Relaxed structures: Ti6Ga2As

In Ti6Ga2As, every Ga atom was replaced by Al, Si or Zn. Each began in the structure of Ti6Ga2As, and the atoms and the lattice relaxed within its symmetry.

Ti6Ga2As (P-62m), relaxed in OFR2 (VASP):
{"group": "P-62m", "cell": {"a": 6.978, "c": 3.427}, "sites": [["As", "1b", 0, 0, 0.5], ["Ga", "2c", "1/3", "2/3", 0], ["Ti", "3f", 0, 0.2648, 0], ["Ti", "3g", 0, 0.6036, 0.5]]}

Ti6Al2As (P-62m), relaxed in PBEsol (our DFT code):
{"group": "P-62m", "cell": {"a": 7.155, "c": 3.302}, "sites": [["Al", "2c", "1/3", "2/3", 0], ["As", "1b", 0, 0, 0.5], ["Ti", "3f", 0, 0.2657, 0], ["Ti", "3g", 0, 0.6095, 0.5]]}

Ti6Al2As (P-62m), relaxed in OFR2 (VASP):
{"group": "P-62m", "cell": {"a": 7.187, "c": 3.299}, "sites": [["Al", "2c", "1/3", "2/3", 0], ["As", "1b", 0, 0, 0.5], ["Ti", "3f", 0, 0.2662, 0], ["Ti", "3g", 0, 0.6073, 0.5]]}

Ti6Si2As (P-62m), relaxed in PBEsol (our DFT code):
{"group": "P-62m", "cell": {"a": 6.81, "c": 3.45}, "sites": [["As", "1b", 0, 0, 0.5], ["Si", "2c", "1/3", "2/3", 0], ["Ti", "3f", 0, 0.2627, 0], ["Ti", "3g", 0, 0.5947, 0.5]]}

Ti6Si2As (P-62m), relaxed in OFR2 (VASP):
{"group": "P-62m", "cell": {"a": 6.824, "c": 3.472}, "sites": [["As", "1b", 0, 0, 0.5], ["Si", "2c", "1/3", "2/3", 0], ["Ti", "3f", 0, 0.2629, 0], ["Ti", "3g", 0, 0.5939, 0.5]]}

Ti6Zn2As (P-62m), relaxed in PBEsol (our DFT code):
{"group": "P-62m", "cell": {"a": 7.091, "c": 3.274}, "sites": [["As", "1b", 0, 0, 0.5], ["Ti", "3f", 0, 0.2729, 0], ["Ti", "3g", 0, 0.6102, 0.5], ["Zn", "2c", "1/3", "2/3", 0]]}

Ti6Zn2As (P-62m), relaxed in OFR2 (VASP):
{"group": "P-62m", "cell": {"a": 7.121, "c": 3.276}, "sites": [["As", "1b", 0, 0, 0.5], ["Ti", "3f", 0, 0.2729, 0], ["Ti", "3g", 0, 0.6089, 0.5], ["Zn", "2c", "1/3", "2/3", 0]]}

Ti6Al2As (P-62m), held on the lattice of Ti6Ga2As, relaxed in r2SCAN (our DFT code):
{"group": "P-62m", "cell": {"a": 7.013, "c": 3.448}, "sites": [["Al", "2c", "1/3", "2/3", 0], ["As", "1b", 0, 0, 0.5], ["Ti", "3f", 0, 0.262, 0], ["Ti", "3g", 0, 0.6043, 0.5]]}

Ti6Al2As (P-62m), held on the lattice of Ti6Ga2As, relaxed in PBEsol (our DFT code):
{"group": "P-62m", "cell": {"a": 6.962, "c": 3.418}, "sites": [["Al", "2c", "1/3", "2/3", 0], ["As", "1b", 0, 0, 0.5], ["Ti", "3f", 0, 0.2624, 0], ["Ti", "3g", 0, 0.6066, 0.5]]}

Ti6Al2As (P-62m), held on the lattice of Ti6Ga2As, relaxed in OFR2 (VASP):
{"group": "P-62m", "cell": {"a": 6.978, "c": 3.427}, "sites": [["Al", "2c", "1/3", "2/3", 0], ["As", "1b", 0, 0, 0.5], ["Ti", "3f", 0, 0.2628, 0], ["Ti", "3g", 0, 0.6046, 0.5]]}
